Relaxed structures: SnGeSi2O8

In SnGeSi2O8, one Sn atom in 4 was replaced by Ga or Sb. All runs used one cell of 48 atoms, in which the atoms and the lattice relaxed.

Ga substituting for Sn in SnGeSi2O8 (P2/m), 1 in 4, relaxed in r2SCAN:
{"group": "C2/m", "cell": {"a": 8.74, "b": 11.341, "c": 9.74, "beta": 115.57}, "sites": [["Ga", "2c", 0, 0, 0.5], ["Ge", "4e", 0.25, 0.25, 0], ["Ge", "4i", 0.2499, 0.5, 0.9987], ["O", "4i", 0.0186, 0.5, 0.8504], ["O", "4i", 0.0192, 0, 0.8532], ["O", "4i", 0.2433, 0, 0.6682], ["O", "4i", 0.2445, 0.5, 0.6722], ["O", "8j", 0.0192, 0.2498, 0.8505], ["O", "8j", 0.0533, 0.1188, 0.3878], ["O", "8j", 0.0545, 0.3734, 0.3874], ["O", "8j", 0.1984, 0.3753, 0.0986], ["O", "8j", 0.1985, 0.1254, 0.0993], ["O", "8j", 0.2461, 0.2503, 0.67], ["Si", "8j", 0.118, 0.1243, 0.2418], ["Si", "8j", 0.1226, 0.3761, 0.242], ["Sn", "2d", 0, 0.5, 0.5], ["Sn", "4h", 0, 0.2445, 0.5]]}

Ga substituting for Sn in SnGeSi2O8 (P2/m), 1 in 4, relaxed in PBEsol:
{"group": "C2/m", "cell": {"a": 8.766, "b": 11.38, "c": 9.768, "beta": 115.6}, "sites": [["Ga", "2c", 0, 0, 0.5], ["Ge", "4e", 0.25, 0.25, 0], ["Ge", "4i", 0.25, 0, 0.0014], ["O", "4i", 0.0182, 0.5, 0.8502], ["O", "4i", 0.0188, 0, 0.8531], ["O", "4i", 0.2435, 0, 0.6681], ["O", "4i", 0.2448, 0.5, 0.6723], ["O", "8j", 0.0187, 0.2499, 0.8502], ["O", "8j", 0.0531, 0.1186, 0.3879], ["O", "8j", 0.0544, 0.3734, 0.3875], ["O", "8j", 0.1985, 0.1254, 0.0995], ["O", "8j", 0.1986, 0.3753, 0.0987], ["O", "8j", 0.2464, 0.2503, 0.6702], ["Si", "8j", 0.118, 0.1244, 0.2419], ["Si", "8j", 0.1226, 0.3762, 0.242], ["Sn", "2d", 0, 0.5, 0.5], ["Sn", "4h", 0, 0.2444, 0.5]]}

Sb substituting for Sn in SnGeSi2O8 (P2/m), 1 in 4, relaxed in r2SCAN:
{"group": "C2/m", "cell": {"a": 8.778, "b": 11.439, "c": 9.826, "beta": 115.75}, "sites": [["Ge", "4e", 0.25, 0.25, 0], ["Ge", "4i", 0.2497, 0, 0.9988], ["O", "4i", 0.0179, 0, 0.852], ["O", "4i", 0.0197, 0.5, 0.8523], ["O", "4i", 0.2443, 0.5, 0.6726], ["O", "4i", 0.2475, 0, 0.6741], ["O", "8j", 0.0185, 0.2504, 0.8524], ["O", "8j", 0.0562, 0.375, 0.3871], ["O", "8j", 0.0575, 0.1264, 0.3847], ["O", "8j", 0.1989, 0.1251, 0.0976], ["O", "8j", 0.1992, 0.3749, 0.0984], ["O", "8j", 0.2444, 0.2495, 0.6726], ["Sb", "2c", 0, 0, 0.5], ["Si", "8j", 0.1185, 0.3744, 0.2374], ["Si", "8j", 0.1214, 0.1251, 0.2368], ["Sn", "2d", 0, 0.5, 0.5], ["Sn", "4h", 0, 0.25, 0.5]]}

Sb substituting for Sn in SnGeSi2O8 (P2/m), 1 in 4, relaxed in PBEsol:
{"group": "C2/m", "cell": {"a": 8.804, "b": 11.481, "c": 9.857, "beta": 115.78}, "sites": [["Ge", "4e", 0.25, 0.25, 0], ["Ge", "4i", 0.2499, 0, 0.9988], ["O", "4i", 0.0175, 0, 0.8516], ["O", "4i", 0.019, 0.5, 0.8518], ["O", "4i", 0.2445, 0.5, 0.6729], ["O", "4i", 0.2472, 0, 0.6739], ["O", "8j", 0.0181, 0.2502, 0.852], ["O", "8j", 0.0566, 0.375, 0.3873], ["O", "8j", 0.0577, 0.1261, 0.3852], ["O", "8j", 0.199, 0.125, 0.0976], ["O", "8j", 0.1992, 0.3749, 0.0985], ["O", "8j", 0.2447, 0.2496, 0.6728], ["Sb", "2c", 0, 0, 0.5], ["Si", "8j", 0.1186, 0.3743, 0.2375], ["Si", "8j", 0.1215, 0.125, 0.2368], ["Sn", "2d", 0, 0.5, 0.5], ["Sn", "4h", 0, 0.2501, 0.5]]}
